Relaxed structures: ZrAs

The amount of P in ZrAs was varied, by putting it in place of one As atom (site 1 of 2) in cells of 32 and 8 atoms. In each cell the atoms and the lattice relaxed.

P substituting for As (site 1 of 2) in ZrAs (P63/mmc), 6.25% P, relaxed in PBE (VASP):
{"group": "P-3m1", "cell": {"a": 7.654, "c": 12.916}, "sites": [["As", "1b", 0, 0, 0.5], ["As", "2d", "1/3", "2/3", 0.2466], ["As", "3e", 0, 0.5, 0], ["As", "3f", 0, 0.5, 0.5], ["As", "6i", 0.1667, 0.3334, 0.7502], ["P", "1a", 0, 0, 0], ["Zr", "2d", "1/3", "2/3", 0.6166], ["Zr", "2d", "1/3", "2/3", 0.8838], ["Zr", "6i", 0.16, 0.32, 0.1136], ["Zr", "6i", 0.1678, 0.3355, 0.3824]]}

P substituting for As (site 1 of 2) in ZrAs (P63/mmc), 6.25% P, relaxed in LDA (CP2K):
{"group": "P-3m1", "cell": {"a": 7.508, "c": 12.684}, "sites": [["As", "1b", 0, 0, 0.5], ["As", "2d", "1/3", "2/3", 0.2469], ["As", "3e", 0, 0.5, 0], ["As", "3f", 0, 0.5, 0.5], ["As", "6i", 0.1667, 0.3334, 0.7503], ["P", "1a", 0, 0, 0], ["Zr", "2d", "1/3", "2/3", 0.6165], ["Zr", "2d", "1/3", "2/3", 0.884], ["Zr", "6i", 0.1608, 0.3215, 0.1137], ["Zr", "6i", 0.1676, 0.3351, 0.3827]]}

P substituting for As (site 1 of 2) in ZrAs (P63/mmc), 25% P, relaxed in PBE (VASP):
8
Lattice="3.7915 0 0 -1.8958 3.2835 0 0 0 12.8868" pbc="T T T"
P 0 0 0
Zr 0 2.189 1.4
As 1.896 1.095 3.175
Zr 0 2.189 4.906
As 0 0 6.443
Zr 1.896 1.095 7.981
As 0 2.189 9.712
Zr 1.896 1.095 11.487

P substituting for As (site 1 of 2) in ZrAs (P63/mmc), 25% P, relaxed in r2SCAN (VASP):
8
Lattice="3.7921 0 0 -1.8961 3.2841 0 0 0 12.8326" pbc="T T T"
P 0 0 0
Zr 0 2.189 1.4
As 1.896 1.095 3.166
Zr 0 2.189 4.884
As 0 0 6.416
Zr 1.896 1.095 7.948
As 0 2.189 9.667
Zr 1.896 1.095 11.432

P substituting for As (site 1 of 2) in ZrAs (P63/mmc), 25% P, relaxed in LDA (CP2K):
8
Lattice="3.7193 0 0 -1.8597 3.221 0 0 0 12.6637" pbc="T T T"
P 0 0 0
Zr 0 2.147 1.383
As 1.86 1.074 3.122
Zr 0 2.147 4.826
As 0 0 6.332
Zr 1.86 1.074 7.837
As 0 2.147 9.541
Zr 1.86 1.074 11.281
